Relaxed structures: TiSiC2

Hydrostatic pressure was applied to TiSiC2. The atoms and the lattice relaxed at each pressure.

TiSiC2 (P-4m2), relaxed in BEEF-vdW (VASP):
{"group": "P-4m2", "cell": {"a": 3.202, "c": 4.639}, "sites": [["C", "2g", 0, 0.5, 0.2287], ["Si", "1b", 0.5, 0.5, 0], ["Ti", "1d", 0, 0, 0.5]]}

TiSiC2 (P-4m2), at 1.5 GPa, relaxed in r2SCAN (VASP):
{"group": "P-4m2", "cell": {"a": 3.182, "c": 4.608}, "sites": [["C", "2g", 0, 0.5, 0.2284], ["Si", "1b", 0.5, 0.5, 0], ["Ti", "1d", 0, 0, 0.5]]}

TiSiC2 (P-4m2), at 1.5 GPa, relaxed in PBEsol (Quantum ESPRESSO):
{"group": "P-4m2", "cell": {"a": 3.169, "c": 4.595}, "sites": [["C", "2g", 0, 0.5, 0.2297], ["Si", "1b", 0.5, 0.5, 0], ["Ti", "1d", 0, 0, 0.5]]}

TiSiC2 (P-4m2), at 1.5 GPa, relaxed in BEEF-vdW (VASP):
{"group": "P-4m2", "cell": {"a": 3.193, "c": 4.627}, "sites": [["C", "2g", 0, 0.5, 0.2286], ["Si", "1b", 0.5, 0.5, 0], ["Ti", "1d", 0, 0, 0.5]]}

TiSiC2 (P-4m2), at 1.5 GPa, relaxed in LDA (GPAW):
{"group": "P-4m2", "cell": {"a": 3.149, "c": 4.564}, "sites": [["C", "2g", 0, 0.5, 0.23], ["Si", "1b", 0.5, 0.5, 0], ["Ti", "1d", 0, 0, 0.5]]}

TiSiC2 (P-4m2), at 3 GPa, relaxed in r2SCAN (VASP):
{"group": "P-4m2", "cell": {"a": 3.174, "c": 4.597}, "sites": [["C", "2g", 0, 0.5, 0.2283], ["Si", "1b", 0.5, 0.5, 0], ["Ti", "1d", 0, 0, 0.5]]}

TiSiC2 (P-4m2), at 3 GPa, relaxed in PBEsol (Quantum ESPRESSO):
{"group": "P-4m2", "cell": {"a": 3.16, "c": 4.585}, "sites": [["C", "2g", 0, 0.5, 0.2296], ["Si", "1b", 0.5, 0.5, 0], ["Ti", "1d", 0, 0, 0.5]]}

TiSiC2 (P-4m2), at 3 GPa, relaxed in BEEF-vdW (VASP):
{"group": "P-4m2", "cell": {"a": 3.184, "c": 4.615}, "sites": [["C", "2g", 0, 0.5, 0.2284], ["Si", "1b", 0.5, 0.5, 0], ["Ti", "1d", 0, 0, 0.5]]}

TiSiC2 (P-4m2), at 3 GPa, relaxed in LDA (GPAW):
{"group": "P-4m2", "cell": {"a": 3.142, "c": 4.553}, "sites": [["C", "2g", 0, 0.5, 0.2299], ["Si", "1b", 0.5, 0.5, 0], ["Ti", "1d", 0, 0, 0.5]]}

TiSiC2 (P-4m2), at 4.5 GPa, relaxed in r2SCAN (VASP):
{"group": "P-4m2", "cell": {"a": 3.166, "c": 4.587}, "sites": [["C", "2g", 0, 0.5, 0.2282], ["Si", "1b", 0.5, 0.5, 0], ["Ti", "1d", 0, 0, 0.5]]}

TiSiC2 (P-4m2), at 4.5 GPa, relaxed in PBEsol (Quantum ESPRESSO):
{"group": "P-4m2", "cell": {"a": 3.153, "c": 4.574}, "sites": [["C", "2g", 0, 0.5, 0.2295], ["Si", "1b", 0.5, 0.5, 0], ["Ti", "1d", 0, 0, 0.5]]}

TiSiC2 (P-4m2), at 4.5 GPa, relaxed in BEEF-vdW (VASP):
{"group": "P-4m2", "cell": {"a": 3.175, "c": 4.603}, "sites": [["C", "2g", 0, 0.5, 0.2283], ["Si", "1b", 0.5, 0.5, 0], ["Ti", "1d", 0, 0, 0.5]]}

TiSiC2 (P-4m2), at 4.5 GPa, relaxed in LDA (GPAW):
{"group": "P-4m2", "cell": {"a": 3.134, "c": 4.543}, "sites": [["C", "2g", 0, 0.5, 0.2299], ["Si", "1b", 0.5, 0.5, 0], ["Ti", "1d", 0, 0, 0.5]]}

TiSiC2 (P-4m2), at 6 GPa, relaxed in r2SCAN (VASP):
{"group": "P-4m2", "cell": {"a": 3.158, "c": 4.577}, "sites": [["C", "2g", 0, 0.5, 0.2282], ["Si", "1b", 0.5, 0.5, 0], ["Ti", "1d", 0, 0, 0.5]]}

TiSiC2 (P-4m2), at 6 GPa, relaxed in PBEsol (Quantum ESPRESSO):
{"group": "P-4m2", "cell": {"a": 3.145, "c": 4.564}, "sites": [["C", "2g", 0, 0.5, 0.2294], ["Si", "1b", 0.5, 0.5, 0], ["Ti", "1d", 0, 0, 0.5]]}

TiSiC2 (P-4m2), at 6 GPa, relaxed in BEEF-vdW (VASP):
{"group": "P-4m2", "cell": {"a": 3.167, "c": 4.593}, "sites": [["C", "2g", 0, 0.5, 0.2282], ["Si", "1b", 0.5, 0.5, 0], ["Ti", "1d", 0, 0, 0.5]]}

TiSiC2 (P-4m2), at 6 GPa, relaxed in LDA (GPAW):
{"group": "P-4m2", "cell": {"a": 3.127, "c": 4.534}, "sites": [["C", "2g", 0, 0.5, 0.2298], ["Si", "1b", 0.5, 0.5, 0], ["Ti", "1d", 0, 0, 0.5]]}
